Relaxed structures: V2MoSi

In V2MoSi, a fraction x of the V atoms was replaced by Nb. Every composition used one cell of 8 atoms with 4 of these sites, and the atoms and the lattice relaxed.

V2MoSi (P42/mmc), relaxed in PBEsol:
{"group": "P4_2/mmc", "cell": {"a": 4.681, "c": 4.821}, "sites": [["Mo", "2f", 0.5, 0.5, 0.25], ["Si", "2c", 0, 0.5, 0], ["V", "4j", 0, 0.2489, 0.5]]}

V2MoSi (P42/mmc), relaxed in r2SCAN+SOC:
{"group": "P4_2/mmc", "cell": {"a": 4.706, "c": 4.846}, "sites": [["Mo", "2f", 0.5, 0.5, 0.25], ["Si", "2c", 0, 0.5, 0], ["V", "4j", 0, 0.25, 0.5]]}

V2MoSi (P42/mmc), relaxed in HSE06:
{"group": "P4_2/mmc", "cell": {"a": 4.688, "c": 4.82}, "sites": [["Mo", "2f", 0.5, 0.5, 0.25], ["Si", "2c", 0, 0.5, 0], ["V", "4j", 0, 0.249, 0.5]]}

NbV3Mo2Si2 (Pmm2), relaxed in PBEsol:
{"group": "Pmm2", "cell": {"a": 4.76, "b": 4.869, "c": 4.764}, "sites": [["Mo", "2h", 0.5, 0.2513, 0.4998], ["Nb", "1a", 0, 0, 0.2495], ["Si", "1b", 0, 0.5, 0.5073], ["Si", "1c", 0.5, 0, 0.992], ["V", "1a", 0, 0, 0.7506], ["V", "2f", 0.2505, 0.5, 0.0005]]}

NbVMoSi (Ama2), relaxed in PBEsol:
{"group": "Ama2", "cell": {"a": 4.921, "b": 6.836, "c": 6.834}, "sites": [["Mo", "4a", 0, 0, 0.4998], ["Nb", "4b", 0.25, 0.3737, 0.626], ["Si", "4b", 0.25, 0.2565, 0.2486], ["V", "4b", 0.25, 0.1244, 0.8756]]}

NbVMoSi (Ama2), relaxed in r2SCAN+SOC:
{"group": "Ama2", "cell": {"a": 4.954, "b": 6.876, "c": 6.87}, "sites": [["Mo", "4a", 0, 0, 0.4999], ["Nb", "4b", 0.25, 0.3734, 0.6262], ["Si", "4b", 0.25, 0.2563, 0.2486], ["V", "4b", 0.25, 0.1246, 0.8753]]}

NbVMoSi (Ama2), relaxed in HSE06:
{"group": "Ama2", "cell": {"a": 4.932, "b": 6.851, "c": 6.846}, "sites": [["Mo", "4a", 0, 0, 0.5001], ["Nb", "4b", 0.25, 0.374, 0.6253], ["Si", "4b", 0.25, 0.2563, 0.2483], ["V", "4b", 0.25, 0.1237, 0.8763]]}

Nb3VMo2Si2 (Pmm2), relaxed in PBEsol:
{"group": "Pmm2", "cell": {"a": 4.944, "b": 4.959, "c": 4.882}, "sites": [["Mo", "2h", 0.5, 0.2512, 0.5005], ["Nb", "1b", 0, 0.5, 0.7457], ["Nb", "2e", 0.2509, 0, 0.0008], ["Si", "1a", 0, 0, 0.4966], ["Si", "1d", 0.5, 0.5, 0.0071], ["V", "1b", 0, 0.5, 0.248]]}

Nb2MoSi (P42/mmc), relaxed in PBEsol:
{"group": "P4_2/mmc", "cell": {"a": 4.984, "c": 5.001}, "sites": [["Mo", "2f", 0.5, 0.5, 0.25], ["Nb", "4j", 0, 0.2516, 0.5], ["Si", "2c", 0, 0.5, 0]]}
